Mg2Zn2S3Te (Pmm2)

This crystal was built from Cd2Zn2S3Se (Pmm2; itself made from CdZnS2 by substitution) by replacing Se by Te, then replacing Cd by Mg.

Structure relaxed by PBE in the program VASP. Also run on that structure: the hybrid HSE06@PBE (GPAW) and r2SCAN (VASP). Relaxed separately: the machine-learned potential PET-MAD-S 1.6+D3(BJ).

Computing times, on virtual CPUs of a shared server
Method | k-points | One run
PBE (VASP) | 6×6×2 | not given
r2SCAN (VASP) | 6×6×2 | not given
HSE06@PBE (GPAW) | 3×3×1 | 48 s on 2 CPUs
PET-MAD-S 1.6+D3(BJ) | n/a | under 1 s on 1 CPU
One run is the wall time to compute the 8-atom cell from scratch, at fixed geometry with those k-points, plus any analysis of its bands, orbitals and charges, which differs between methods.

Spin-orbit coupling is left out of the properties listed below, though the crystal holds Te. The formation energy's elemental references include the S8 molecule.

The crystal is orthorhombic (Pmm2). Its primitive cell in POSCAR format:
Mg2Zn2S3Te
1.0
0 -4.0633 0
-4.1058 0 0
0 0 -11.4652
S Zn Te Mg
3 2 1 2
Direct
0 0.5 0.8694
0.5 0 0.6481
0.5 0 0.1111
0 0 0.7607
0 0 0.2246
0 0.5 0.3665
0.5 0.5 0.9918
0.5 0.5 0.5278

Property | Method and value
Band gap (eV) | PBE gives 1.05, HSE06@PBE gives 1.84, r2SCAN gives 1.52
Formation energy (eV/atom) | PBE gives −0.950, PET-MAD-S 1.6+D3(BJ) gives −1.197
Volume per atom (Å³) | PBE gives 23.91, PET-MAD-S 1.6+D3(BJ) gives 22.92
Bulk modulus (GPa) | PET-MAD-S 1.6+D3(BJ) gives 61
Harmonic-mean electron mass (m_e) | PBE gives 0.190
Harmonic-mean hole mass (m_e) | PBE gives 0.59

In PBE the gap is indirect; the valence edge is mainly Te p; the conduction edge is mainly Zn s and S s.

At 0 K, PET-MAD-S 1.6+D3(BJ) finds no imaginary vibration in a supercell of 32 atoms.